Relaxed structures: La2PtAl

In La2PtAl, one Al atom in 8 was replaced by Ga or Sn. All runs used one cell of 32 atoms, in which the atoms and the lattice relaxed.

La2PtAl (R3m), relaxed in r2SCAN:
{"group": "R3m", "cell": {"a": 4.575, "c": 16.866}, "sites": [["Al", "3a", 0, 0, 0.7716], ["La", "3a", 0, 0, 0.2034], ["La", "3a", 0, 0, 0.9979], ["Pt", "3a", 0, 0, 0.4256]]}

La2PtAl (R3m), relaxed in PBEsol:
{"group": "R3m", "cell": {"a": 4.531, "c": 16.075}, "sites": [["Al", "3a", 0, 0, 0.2299], ["La", "3a", 0, 0, 0.007], ["La", "3a", 0, 0, 0.791], ["Pt", "3a", 0, 0, 0.5736]]}

La2PtAl (R3m), relaxed in HSE06:
{"group": "R3m", "cell": {"a": 4.567, "c": 18.091}, "sites": [["Al", "3a", 0, 0, 0.7721], ["La", "3a", 0, 0, 0.0053], ["La", "3a", 0, 0, 0.1946], ["Pt", "3a", 0, 0, 0.4265]]}

Ga substituting for Al in La2PtAl (R3m), 1 in 8, relaxed in r2SCAN:
{"group": "R3m", "cell": {"a": 9.152, "c": 33.797}, "sites": [["Al", "3a", 0, 0, 0.3838], ["Al", "9b", 0.0041, 0.502, 0.8843], ["Al", "9b", 0.1671, 0.3342, 0.7199], ["Ga", "3a", 0, 0, 0.891], ["La", "3a", 0, 0, 0.1032], ["La", "3a", 0, 0, 0.4984], ["La", "3a", 0, 0, 0.5996], ["La", "3a", 0, 0, 0.9996], ["La", "9b", 0.003, 0.5015, 0.1009], ["La", "9b", 0.0132, 0.5066, 0.4997], ["La", "9b", 0.1677, 0.3354, 0.935], ["La", "9b", 0.1686, 0.3371, 0.3322], ["Pt", "3a", 0, 0, 0.2109], ["Pt", "3a", 0, 0, 0.713], ["Pt", "9b", 0.0004, 0.5002, 0.7127], ["Pt", "9b", 0.0061, 0.5031, 0.2134]]}

Ga substituting for Al in La2PtAl (R3m), 1 in 8, relaxed in PBEsol:
{"group": "R3m", "cell": {"a": 9.066, "c": 32.121}, "sites": [["Al", "3a", 0, 0, 0.6163], ["Al", "9b", 0.0003, 0.5001, 0.6145], ["Al", "9b", 0.1683, 0.3365, 0.4494], ["Ga", "3a", 0, 0, 0.1111], ["La", "3a", 0, 0, 0.0031], ["La", "3a", 0, 0, 0.397], ["La", "3a", 0, 0, 0.5038], ["La", "3a", 0, 0, 0.8942], ["La", "9b", 0.0006, 0.5003, 0.3955], ["La", "9b", 0.0018, 0.5009, 0.0037], ["La", "9b", 0.1677, 0.3354, 0.2295], ["La", "9b", 0.1724, 0.3449, 0.8362], ["Pt", "3a", 0, 0, 0.287], ["Pt", "3a", 0, 0, 0.7881], ["Pt", "9b", 0.1669, 0.3338, 0.6202], ["Pt", "9b", 0.1692, 0.3384, 0.1195]]}

Ga substituting for Al in La2PtAl (R3m), 1 in 8, relaxed in HSE06:
{"group": "R3m", "cell": {"a": 9.133, "c": 36.217}, "sites": [["Al", "3a", 0, 0, 0.3824], ["Al", "9b", 0.004, 0.502, 0.8839], ["Al", "9b", 0.1677, 0.3354, 0.7207], ["Ga", "3a", 0, 0, 0.8921], ["La", "3a", 0, 0, 0.0031], ["La", "3a", 0, 0, 0.0996], ["La", "3a", 0, 0, 0.5018], ["La", "3a", 0, 0, 0.5949], ["La", "9b", 0.0056, 0.5028, 0.0966], ["La", "9b", 0.0137, 0.5069, 0.5032], ["La", "9b", 0.1688, 0.3377, 0.9309], ["La", "9b", 0.1703, 0.3406, 0.336], ["Pt", "3a", 0, 0, 0.2114], ["Pt", "3a", 0, 0, 0.7144], ["Pt", "9b", 0.0003, 0.5002, 0.713], ["Pt", "9b", 0.0054, 0.5027, 0.2138]]}

Sn substituting for Al in La2PtAl (R3m), 1 in 8, relaxed in r2SCAN:
{"group": "R3m", "cell": {"a": 9.186, "c": 33.875}, "sites": [["Al", "3a", 0, 0, 0.6187], ["Al", "9b", 0.0012, 0.5006, 0.6125], ["Al", "9b", 0.1684, 0.3368, 0.4497], ["La", "3a", 0, 0, 0.4015], ["La", "3a", 0, 0, 0.5027], ["La", "3a", 0, 0, 0.8963], ["La", "3a", 0, 0, 0.9996], ["La", "9b", 0.0081, 0.504, 0.0008], ["La", "9b", 0.0234, 0.5117, 0.3965], ["La", "9b", 0.1696, 0.3392, 0.2328], ["La", "9b", 0.1716, 0.3432, 0.8345], ["Pt", "3a", 0, 0, 0.2865], ["Pt", "3a", 0, 0, 0.7914], ["Pt", "9b", 0.1672, 0.3343, 0.6204], ["Pt", "9b", 0.1736, 0.3472, 0.1208], ["Sn", "3a", 0, 0, 0.1053]]}

Sn substituting for Al in La2PtAl (R3m), 1 in 8, relaxed in PBEsol:
{"group": "R3m", "cell": {"a": 9.104, "c": 32.183}, "sites": [["Al", "3a", 0, 0, 0.3819], ["Al", "9b", 0.0031, 0.5016, 0.8837], ["Al", "9b", 0.1667, 0.3334, 0.7193], ["La", "3a", 0, 0, 0.1055], ["La", "3a", 0, 0, 0.4953], ["La", "3a", 0, 0, 0.6021], ["La", "3a", 0, 0, 0.9979], ["La", "9b", 0.0028, 0.5014, 0.1036], ["La", "9b", 0.0066, 0.5033, 0.4961], ["La", "9b", 0.1694, 0.3388, 0.3298], ["La", "9b", 0.1755, 0.3509, 0.9396], ["Pt", "3a", 0, 0, 0.2101], ["Pt", "3a", 0, 0, 0.7135], ["Pt", "9b", 0.0008, 0.5004, 0.7136], ["Pt", "9b", 0.0135, 0.5068, 0.2131], ["Sn", "3a", 0, 0, 0.8912]]}

Sn substituting for Al in La2PtAl (R3m), 1 in 8, relaxed in HSE06:
{"group": "R3m", "cell": {"a": 9.161, "c": 36.422}, "sites": [["Al", "3a", 0, 0, 0.3873], ["Al", "9b", 0.0018, 0.5009, 0.8823], ["Al", "9b", 0.1681, 0.3361, 0.7198], ["La", "3a", 0, 0, 0.002], ["La", "3a", 0, 0, 0.0983], ["La", "3a", 0, 0, 0.4999], ["La", "3a", 0, 0, 0.5944], ["La", "9b", 0.0135, 0.5067, 0.5028], ["La", "9b", 0.1667, 0.3335, 0.3369], ["La", "9b", 0.1672, 0.3344, 0.4296], ["La", "9b", 0.1807, 0.3614, 0.9322], ["Pt", "3a", 0, 0, 0.2105], ["Pt", "3a", 0, 0, 0.7134], ["Pt", "9b", 0.0023, 0.5011, 0.7128], ["Pt", "9b", 0.0128, 0.5064, 0.2136], ["Sn", "3a", 0, 0, 0.8978]]}
